Relaxed structures: RbCuTe

The amount of Zn in strained RbCuTe was varied, by putting it in place of one Cu atom in cells of 24 and 12 atoms. In each cell the atoms and the lattice normal to the strained plane relaxed.

Zn substituting for Cu in RbCuTe (P4/nmm), under +1% of biaxial strain in the (001) plane, 12.5% Zn, relaxed in PBE (GPAW):
{"group": "I-4m2", "cell": {"a": 9.538, "c": 16.159}, "sites": [["Cu", "2b", 0, 0, 0.5], ["Cu", "4f", 0, 0.5, 0.0007], ["Cu", "8g", 0.2415, 0.2415, 0.5], ["Rb", "8i", 0, 0.2494, 0.6655], ["Rb", "8i", 0, 0.2497, 0.1626], ["Te", "8i", 0, 0.2491, 0.4113], ["Te", "8i", 0, 0.2562, 0.9157], ["Zn", "2a", 0, 0, 0]]}

Zn substituting for Cu in RbCuTe (P4/nmm), under +1% of biaxial strain in the (001) plane, 25% Zn, spin-polarized, relaxed in PBE (GPAW):
{"group": "I-42m", "cell": {"a": 6.745, "c": 16.15}, "sites": [["Cu", "2b", 0, 0, 0.5], ["Cu", "4c", 0, 0.5, 0], ["Rb", "8i", 0.2467, 0.2467, 0.1639], ["Te", "8i", 0.2431, 0.2431, 0.4135], ["Zn", "2a", 0, 0, 0]]}
